Relaxed structures: Pt5PbP

In Pt5PbP, a fraction x of the Pb atoms was replaced by Ge. Every composition used one cell of 14 atoms with 2 of these sites, and the atoms and the lattice relaxed.

Pt5PbP (P4/mmm), relaxed in HSEsol:
{"group": "P4/mmm", "cell": {"a": 3.934, "c": 7.174}, "sites": [["P", "1b", 0, 0, 0.5], ["Pb", "1c", 0.5, 0.5, 0], ["Pt", "1a", 0, 0, 0], ["Pt", "4i", 0, 0.5, 0.3063]]}

Pt10PbGeP2 (I4/mmm), unstable to distortion according to a learned potential, relaxed in PBEsol:
{"group": "I4/mmm", "cell": {"a": 5.555, "c": 14.198}, "sites": [["Ge", "2b", 0, 0, 0.5], ["P", "4d", 0, 0.5, 0.25], ["Pb", "2a", 0, 0, 0], ["Pt", "4c", 0, 0.5, 0], ["Pt", "16m", 0.2471, 0.2471, 0.3495]]}

Pt10PbGeP2 (I4/mmm), unstable to distortion according to a learned potential, relaxed in HSEsol:
{"group": "I4/mmm", "cell": {"a": 5.518, "c": 14.113}, "sites": [["Ge", "2b", 0, 0, 0.5], ["P", "4d", 0, 0.5, 0.25], ["Pb", "2a", 0, 0, 0], ["Pt", "4c", 0, 0.5, 0], ["Pt", "16m", 0.2472, 0.2472, 0.3495]]}

Pt10PbGeP2 (I4/mmm), unstable to distortion according to a learned potential, relaxed in HSE06:
{"group": "I4/mmm", "cell": {"a": 5.556, "c": 14.25}, "sites": [["Ge", "2b", 0, 0, 0.5], ["P", "4d", 0, 0.5, 0.25], ["Pb", "2a", 0, 0, 0], ["Pt", "4c", 0, 0.5, 0], ["Pt", "16m", 0.2473, 0.2473, 0.349]]}

Pt5GeP (P4/mmm), relaxed in HSEsol:
{"group": "P4/mmm", "cell": {"a": 3.861, "c": 6.956}, "sites": [["Ge", "1c", 0.5, 0.5, 0], ["P", "1b", 0, 0, 0.5], ["Pt", "1a", 0, 0, 0], ["Pt", "4i", 0, 0.5, 0.2953]]}

Pt5GeP (P4/mmm), relaxed in HSE06:
{"group": "P4/mmm", "cell": {"a": 3.887, "c": 7.016}, "sites": [["Ge", "1c", 0.5, 0.5, 0], ["P", "1b", 0, 0, 0.5], ["Pt", "1a", 0, 0, 0], ["Pt", "4i", 0, 0.5, 0.2959]]}
